Relaxed structures: CuAuClI

In CuAuClI, every Cu atom was replaced by Li or Na. Each began in the structure of CuAuClI, and the atoms and the lattice relaxed within its symmetry.

CuAuClI (Pmm2), unstable to distortion according to a learned potential, relaxed in PBE+D3(BJ) (ABINIT) (doubtful):
{"group": "Pmm2", "cell": {"a": 3.94, "b": 3.957, "c": 6.071}, "sites": [["Au", "1d", 0.5, 0.5, 0.984], ["Cl", "1b", 0, 0.5, 0.6997], ["Cu", "1a", 0, 0, 0.0061], ["I", "1c", 0.5, 0, 0.3102]]}

NaAuClI (Pmm2), unstable to distortion according to a learned potential, relaxed in PBE+D3(BJ) (ABINIT) (doubtful):
{"group": "Pmm2", "cell": {"a": 4.549, "b": 5.086, "c": 4.61}, "sites": [["Au", "1d", 0.5, 0.5, 0.0914], ["Cl", "1b", 0, 0.5, 0.746], ["I", "1c", 0.5, 0, 0.3228], ["Na", "1a", 0, 0, 0.8398]]}

NaAuClI (Pmm2), held on the lattice of CuAuClI, relaxed in PBE+D3(BJ) (ABINIT) (doubtful):
{"group": "Pmm2", "cell": {"a": 3.94, "b": 3.957, "c": 6.072}, "sites": [["Au", "1d", 0.5, 0.5, 0.019], ["Cl", "1b", 0, 0.5, 0.6979], ["I", "1c", 0.5, 0, 0.3294], ["Na", "1a", 0, 0, 0.9537]]}
